Relaxed structures: MgZn5Sb4

Hydrostatic pressure was applied to MgZn5Sb4. The atoms and the lattice relaxed at each pressure.

MgZn5Sb4 (P-42m), at 1.5 GPa, relaxed in PBE (VASP):
{"group": "P-42m", "cell": {"a": 6.291, "c": 6.47}, "sites": [["Mg", "1c", 0, 0, 0.5], ["Sb", "4n", 0.2561, 0.2561, 0.7535], ["Zn", "1d", 0.5, 0.5, 0], ["Zn", "2e", 0, 0.5, 0], ["Zn", "2f", 0, 0.5, 0.5]]}

MgZn5Sb4 (P-42m), at 3 GPa, relaxed in PBE (VASP):
{"group": "P-42m", "cell": {"a": 6.226, "c": 6.424}, "sites": [["Mg", "1c", 0, 0, 0.5], ["Sb", "4n", 0.256, 0.256, 0.7532], ["Zn", "1d", 0.5, 0.5, 0], ["Zn", "2e", 0, 0.5, 0], ["Zn", "2f", 0, 0.5, 0.5]]}

MgZn5Sb4 (P-42m), at 4.5 GPa, relaxed in PBE (VASP):
{"group": "P-42m", "cell": {"a": 6.166, "c": 6.384}, "sites": [["Mg", "1c", 0, 0, 0.5], ["Sb", "4n", 0.256, 0.256, 0.753], ["Zn", "1d", 0.5, 0.5, 0], ["Zn", "2e", 0, 0.5, 0], ["Zn", "2f", 0, 0.5, 0.5]]}
